Relaxed structures: Ga2AlPSb2

One point defect at a time was put into Ga2AlPSb2: Al vacancy; Sb-on-Ga antisite; Ga-on-Sb antisite. The perfect cell has 30 atoms. Its lattice was held, and the atoms relaxed.

Ga2AlPSb2 (I-4m2), relaxed in r2SCAN:
{"group": "I-4m2", "cell": {"a": 4.183, "c": 17.817}, "sites": [["Al", "2a", 0, 0, 0], ["Ga", "4e", 0, 0, 0.3217], ["P", "2c", 0, 0.5, 0.25], ["Sb", "4f", 0, 0.5, 0.5897]]}

A neutral Al vacancy in Ga2AlPSb2 (I-4m2), 30-atom cell, relaxed in r2SCAN:
{"group": "I-4", "cell": {"a": 9.354, "c": 17.817}, "sites": [["Al", "8g", 0.1205, 0.3052, 0.5007], ["Ga", "4e", 0, 0, 0.3229], ["Ga", "8g", 0.0944, 0.2969, 0.8219], ["Ga", "8g", 0.0985, 0.2949, 0.1774], ["P", "2d", 0, 0.5, 0.75], ["P", "8g", 0.1029, 0.7984, 0.2517], ["Sb", "4f", 0, 0.5, 0.0888], ["Sb", "8g", 0.0828, 0.8364, 0.9145], ["Sb", "8g", 0.0919, 0.7921, 0.5889]]}

A neutral Al vacancy in Ga2AlPSb2 (I-4m2), 30-atom cell, relaxed in PBEsol:
{"group": "I-4", "cell": {"a": 9.323, "c": 17.758}, "sites": [["Al", "8g", 0.1214, 0.3052, 0.5008], ["Ga", "4e", 0, 0, 0.3224], ["Ga", "8g", 0.0923, 0.296, 0.8223], ["Ga", "8g", 0.099, 0.2934, 0.1773], ["P", "2d", 0, 0.5, 0.75], ["P", "8g", 0.1033, 0.7988, 0.2515], ["Sb", "4f", 0, 0.5, 0.089], ["Sb", "8g", 0.0811, 0.8409, 0.9172], ["Sb", "8g", 0.0916, 0.7915, 0.5891]]}

A neutral Sb-on-Ga antisite in Ga2AlPSb2 (I-4m2), 30-atom cell, relaxed in r2SCAN:
30
Lattice="-4.1834 -8.3668 0 8.3668 -4.1834 0 -2.0917 6.2751 8.9087" pbc="T T T"
Al 0 -8.367 0.036
Al 4.155 -8.39 0.063
Al 0.028 0.023 0.063
Sb 2.092 -4.183 1.512
Sb -2.096 -4.154 1.588
Sb 6.28 -4.213 1.588
Sb 2.047 -8.386 1.682
Sb -2.047 -8.347 1.682
Ga -2.057 -6.192 3.204
Ga 2.061 -6.207 3.171
Ga 2.122 -2.16 3.171
Ga 6.24 -2.175 3.204
Ga -2.092 -2.092 3.192
P 4.164 -6.408 4.43
P 0.011 -5.856 4.442
P 4.172 -2.511 4.442
P 0.02 -1.959 4.43
P 0 2.092 4.437
Sb 4.183 0 5.506
Ga 4.17 -4.442 5.749
Ga -4.183 -4.246 5.702
Ga 0.014 -3.925 5.749
Ga 0 0.062 5.702
Sb 2.092 -4.183 7.345
Sb -2.094 -4.137 7.295
Sb -2.09 -0.047 7.295
Sb 2.033 -0.005 7.369
Sb -2.033 4.189 7.369
Al -2.129 2.037 8.88
Al 2.129 2.146 8.88

A neutral Sb-on-Ga antisite in Ga2AlPSb2 (I-4m2), 30-atom cell, relaxed in PBEsol:
30
Lattice="-4.1693 -8.3386 0 8.3386 -4.1693 0 -2.0846 6.2539 8.8792" pbc="T T T"
Al 0 -8.339 0.036
Al 4.14 -8.362 0.068
Al 0.03 0.023 0.068
Sb 2.085 -4.169 1.505
Sb 6.255 -4.198 1.589
Sb -2.086 -4.14 1.589
Sb 2.037 -8.357 1.684
Sb -2.037 -8.32 1.684
Ga -2.047 -6.173 3.201
Ga 2.05 -6.184 3.165
Ga 2.119 -2.154 3.165
Ga 6.216 -2.165 3.201
Ga -2.085 -2.085 3.188
P 4.147 -6.391 4.408
P 0.012 -5.84 4.437
P 4.157 -2.498 4.437
P 0.022 -1.948 4.408
P 0 2.085 4.415
Sb 4.169 0 5.476
Ga 4.155 -4.438 5.731
Ga -4.174 -4.235 5.674
Ga 0.014 -3.901 5.731
Ga 0.004 0.066 5.674
Sb 2.085 -4.169 7.32
Sb -2.091 -4.12 7.262
Sb -2.078 -0.049 7.262
Sb 2.025 -0.009 7.34
Sb -2.025 4.179 7.34
Al -2.124 2.029 8.845
Al 2.124 2.14 8.845

A neutral Ga-on-Sb antisite in Ga2AlPSb2 (I-4m2), 30-atom cell, spin-polarized, relaxed in r2SCAN:
30
Lattice="-4.1834 -8.3668 0 8.3668 -4.1834 0 -2.0917 6.2751 8.9087" pbc="T T T"
Al 0.011 -3.883 0.063
Al -0.011 -0.3 0.063
Sb -2.076 -8.383 1.58
Sb 2.092 -8.367 1.6
Sb -2.108 -4.167 1.58
Sb 2.107 -4.165 1.602
Sb 6.26 -4.201 1.602
Ga -2.092 -6.275 3.16
Ga 2.096 -6.27 3.2
Ga -2.124 -2.097 3.206
Ga 2.124 -2.087 3.206
Ga 6.271 -2.097 3.2
P -0.022 -6.28 4.435
P 0.022 2.096 4.435
P 4.192 -6.273 4.483
P 0 -2.092 4.46
P 4.175 -2.093 4.483
Ga 0 -4.205 5.72
Ga 4.183 -4.183 5.742
Ga 0 0.021 5.72
Ga -4.266 -4.2 5.781
Ga 4.266 0.016 5.781
Ga 6.275 0 7.093
Sb 2.087 -4.393 7.326
Sb -2.096 -4.135 7.291
Sb 2.096 -0.049 7.291
Sb -2.087 0.21 7.326
Al 2.078 -2.184 8.888
Al -2.078 -1.999 8.888
Al 2.092 2.092 8.881

A neutral Ga-on-Sb antisite in Ga2AlPSb2 (I-4m2), 30-atom cell, spin-polarized, relaxed in PBEsol:
30
Lattice="-4.1693 -8.3386 0 8.3386 -4.1693 0 -2.0846 6.2539 8.8792" pbc="T T T"
Al 0.015 -3.852 0.046
Al -0.015 -0.318 0.046
Sb -2.074 -8.356 1.571
Sb 2.085 -8.339 1.6
Sb -2.095 -4.152 1.571
Sb 2.096 -4.156 1.601
Sb 6.243 -4.183 1.601
Ga -2.085 -6.254 3.149
Ga 2.092 -6.251 3.2
Ga -2.116 -2.09 3.198
Ga 2.116 -2.079 3.198
Ga 6.246 -2.088 3.2
P -0.022 -6.258 4.42
P 0 -2.085 4.445
P 0.022 2.088 4.42
P 4.178 -6.255 4.475
P 4.16 -2.083 4.475
Ga 0.007 -4.187 5.698
Ga 4.169 -4.169 5.729
Ga -0.007 0.018 5.698
Ga -4.248 -4.192 5.757
Ga 4.248 0.022 5.757
Ga 6.254 0 7.065
Sb 2.079 -4.382 7.309
Sb -2.089 -4.121 7.264
Sb 2.089 -0.048 7.264
Sb -2.079 0.213 7.309
Al 2.07 -2.179 8.855
Al -2.07 -1.99 8.855
Al 2.085 2.085 8.853
